Relaxed structures: Ag2CuAl

Hydrostatic pressure was applied to Ag2CuAl. The atoms and the lattice relaxed at each pressure.

Ag2CuAl (P4/mmm), at 4 GPa, relaxed in PBEsol (VASP):
{"group": "P4/mmm", "cell": {"a": 3.958, "c": 3.681}, "sites": [["Ag", "2e", 0, 0.5, 0.5], ["Al", "1a", 0, 0, 0], ["Cu", "1c", 0.5, 0.5, 0]]}

Ag2CuAl (P4/mmm), at 8 GPa, relaxed in PBEsol (VASP):
{"group": "P4/mmm", "cell": {"a": 3.925, "c": 3.65}, "sites": [["Ag", "2e", 0, 0.5, 0.5], ["Al", "1a", 0, 0, 0], ["Cu", "1c", 0.5, 0.5, 0]]}

Ag2CuAl (P4/mmm), at 16 GPa, relaxed in PBEsol (VASP):
{"group": "P4/mmm", "cell": {"a": 3.867, "c": 3.601}, "sites": [["Ag", "2e", 0, 0.5, 0.5], ["Al", "1a", 0, 0, 0], ["Cu", "1c", 0.5, 0.5, 0]]}
